Sr6SeTeS4 (C2)

Sr6SeTeS4 was derived from Ca6SeTe5 (C2/m) by replacing 80% of the Te by S in an ordered pattern, then replacing Ca by Sr.

How was it computed?
We optimised the atoms and lattice with plane-wave HSE06 in VASP, keeping the symmetry. For comparison we relaxed it with r2SCAN (VASP) and the machine-learned potential PET-OMat-S.

Computing times, on virtual CPUs of a shared AMD EPYC server
Method | k-points | One run
HSE06 (VASP) | 2×2×2 | 5.6 min on 6 CPUs
r2SCAN (VASP) | 4×4×4 | 3.9 min on 4 CPUs
M08-SO (VASP) | 2×2×2 | 3.4 min on 8 CPUs
PET-OMat-S | n/a | under 1 s on 1 CPU
One run is the wall time to compute the 12-atom cell from scratch, at fixed geometry with those k-points, plus any analysis of its bands, orbitals and charges, which differs between methods. Semilocal runs correct the energies, forces and stresses of HSE06 (VASP) for a coarse k-mesh, and a single run's time leaves them out.

Spin-orbit coupling is left out of the properties listed below, though the crystal holds Te. The formation energy's elemental references include the S8 molecule. The HSE06 k-mesh is coarse, which can put its gap about 0.05 eV off.

Where are the atoms?
The crystal is monoclinic (C2). Its primitive cell in extended XYZ format, in Å:
12
Lattice="3.7958 -6.5753 0.0034 3.7958 6.5753 0.0034 -2.5257 0 7.1377" pbc="T T T"
Sr -0.103 0.11 5.333
Sr 5.169 0.11 1.811
Sr 3.939 -2.232 5.31
Sr 1.309 2.121 1.81
Sr 1.127 -2.232 1.835
Sr 3.757 2.121 5.335
Se 2.533 -0.039 3.572
S 3.796 -6.573 0.003
S 3.796 2.187 0.003
S 2.533 -4.363 3.572
S 2.533 4.381 3.572
Te 3.796 -2.168 0.003

What does the calculation predict?
Property | HSE06 | r2SCAN | PET-OMat-S
Band gap (eV) | 3.01 | 2.55 | n/a
Formation energy (eV/atom) | −2.208 | −2.348 | −2.042
Volume per atom (Å³) | 29.70 | 29.83 | 30.09
Bulk modulus (GPa) | n/a | n/a | 43
Harmonic-mean hole mass (m_e) | n/a | 0.57 | n/a

In HSE06 the gap is indirect; the valence edge is mainly Te p, S p and Se p; the conduction edge is mainly Sr d. M08-SO typically makes a semiconductor's gap 1.7 eV too wide. The hybrid M08-SO in the program VASP disagrees on the band gap, giving 4.63 eV.

What is known of its stability?
At 0 K, PET-OMat-S finds no imaginary vibration at the zone centre.